Relaxed structures: ZrFeCo2

One point defect at a time was put into ZrFeCo2: Co-on-Fe antisite (site 1 of 2); Zr vacancy (20-fold site). The perfect cell has 36 atoms. Its lattice was held, and the atoms relaxed.

ZrFeCo2 (started in C2/m), spin-polarized, relaxed in r2SCAN:
{"group": "R-3m", "cell": {"a": 4.944, "c": 23.233}, "sites": [["Co", "18h", 0.004, 0.502, 0.9164], ["Fe", "3b", 0, 0, 0.5], ["Fe", "6c", 0, 0, 0.3343], ["Zr", "3a", 0, 0, 0], ["Zr", "6c", 0, 0, 0.1409]]}

ZrFeCo2 (started in C2/m), spin-polarized, relaxed in PBEsol (doubtful: it relaxed to a cell whose proportions differ from the given one's by over 8%):
{"group": "R-3m", "cell": {"a": 4.811, "c": 23.033}, "sites": [["Co", "18h", 0.0044, 0.5022, 0.9164], ["Fe", "3b", 0, 0, 0.5], ["Fe", "6c", 0, 0, 0.3345], ["Zr", "3a", 0, 0, 0], ["Zr", "6c", 0, 0, 0.1385]]}

A neutral Co-on-Fe antisite (site 1 of 2) in ZrFeCo2 (C2/m), 36-atom cell, spin-polarized, relaxed in r2SCAN:
{"group": "C2/m", "cell": {"a": 8.563, "b": 14.832, "c": 8.254, "beta": 110.23}, "sites": [["Co", "2d", 0, 0.5, 0.5], ["Co", "4i", 0.0845, 0.5, 0.2517], ["Co", "8j", 0.0861, 0.1665, 0.2512], ["Co", "8j", 0.1664, 0.4163, 0.7484], ["Co", "8j", 0.1673, 0.2513, 0.7487], ["Co", "8j", 0.1676, 0.0823, 0.7485], ["Fe", "4h", 0, 0.1667, 0.5], ["Fe", "4i", 0.1657, 0.5, 0.9984], ["Fe", "8j", 0.166, 0.1664, 0.9969], ["Zr", "2a", 0, 0, 0], ["Zr", "4g", 0, 0.333, 0], ["Zr", "4i", 0.1404, 0, 0.422], ["Zr", "8j", 0.141, 0.3332, 0.4225]]}

A neutral Co-on-Fe antisite (site 1 of 2) in ZrFeCo2 (C2/m), 36-atom cell, spin-polarized, relaxed in PBEsol (doubtful: it relaxed to a cell whose proportions differ from the given one's by over 8%):
{"group": "C2/m", "cell": {"a": 8.332, "b": 14.432, "c": 8.165, "beta": 109.89}, "sites": [["Co", "2d", 0, 0.5, 0.5], ["Co", "4i", 0.0829, 0.5, 0.2467], ["Co", "8j", 0.0863, 0.1667, 0.251], ["Co", "8j", 0.1673, 0.2514, 0.7491], ["Co", "8j", 0.1674, 0.0823, 0.7489], ["Co", "8j", 0.1683, 0.4161, 0.7526], ["Fe", "4h", 0, 0.167, 0.5], ["Fe", "4i", 0.1687, 0.5, 0.9991], ["Fe", "8j", 0.1644, 0.1675, 0.9959], ["Zr", "2a", 0, 0, 0], ["Zr", "4g", 0, 0.3339, 0], ["Zr", "4i", 0.1406, 0, 0.4157], ["Zr", "8j", 0.1374, 0.3346, 0.4153]]}

A neutral Zr vacancy (20-fold site) in ZrFeCo2 (C2/m), 36-atom cell, spin-polarized, relaxed in r2SCAN:
{"group": "C2/m", "cell": {"a": 8.563, "b": 14.832, "c": 8.254, "beta": 110.23}, "sites": [["Co", "4i", 0.0841, 0.5, 0.2482], ["Co", "8j", 0.0861, 0.1709, 0.2521], ["Co", "8j", 0.1635, 0.4143, 0.7477], ["Co", "8j", 0.1679, 0.2507, 0.7533], ["Co", "8j", 0.1734, 0.0831, 0.7441], ["Fe", "2d", 0, 0.5, 0.5], ["Fe", "4h", 0, 0.1677, 0.5], ["Fe", "4i", 0.1771, 0.5, 0.9976], ["Fe", "8j", 0.1603, 0.1602, 0.9962], ["Zr", "4g", 0, 0.3333, 0], ["Zr", "4i", 0.1227, 0, 0.3859], ["Zr", "8j", 0.1452, 0.336, 0.4294]]}

A neutral Zr vacancy (20-fold site) in ZrFeCo2 (C2/m), 36-atom cell, spin-polarized, relaxed in PBEsol (doubtful: it relaxed to a cell whose proportions differ from the given one's by over 8%):
{"group": "C2/m", "cell": {"a": 8.332, "b": 14.432, "c": 8.165, "beta": 109.89}, "sites": [["Co", "4i", 0.0835, 0.5, 0.2474], ["Co", "8j", 0.0877, 0.17, 0.2534], ["Co", "8j", 0.1629, 0.4139, 0.7473], ["Co", "8j", 0.1689, 0.2505, 0.7565], ["Co", "8j", 0.1709, 0.0829, 0.7435], ["Fe", "2d", 0, 0.5, 0.5], ["Fe", "4h", 0, 0.1683, 0.5], ["Fe", "4i", 0.1767, 0.5, 0.9981], ["Fe", "8j", 0.1588, 0.1586, 0.9964], ["Zr", "4g", 0, 0.3324, 0], ["Zr", "4i", 0.1268, 0, 0.3897], ["Zr", "8j", 0.1414, 0.3351, 0.4186]]}
